Relaxed structures: LuPd3

In LuPd3, every Lu atom was replaced by Sc or La. Each began in the structure of LuPd3, and the atoms and the lattice relaxed within its symmetry.

LaPd3 (Pm-3m), relaxed in PBE (CP2K):
{"group": "Pm-3m", "cell": {"a": 4.253}, "sites": [["La", "1a", 0, 0, 0], ["Pd", "3c", 0, 0.5, 0.5]]}

ScPd3 (Pm-3m), held on the lattice of LuPd3, relaxed in PBEsol (GPAW):
{"group": "Pm-3m", "cell": {"a": 4.023}, "sites": [["Pd", "3c", 0, 0.5, 0.5], ["Sc", "1a", 0, 0, 0]]}

ScPd3 (Pm-3m), held on the lattice of LuPd3, relaxed in r2SCAN (VASP):
{"group": "Pm-3m", "cell": {"a": 4.057}, "sites": [["Pd", "3c", 0, 0.5, 0.5], ["Sc", "1a", 0, 0, 0]]}

ScPd3 (Pm-3m), held on the lattice of LuPd3, relaxed in PBE (CP2K):
{"group": "Pm-3m", "cell": {"a": 4.093}, "sites": [["Pd", "3c", 0, 0.5, 0.5], ["Sc", "1a", 0, 0, 0]]}
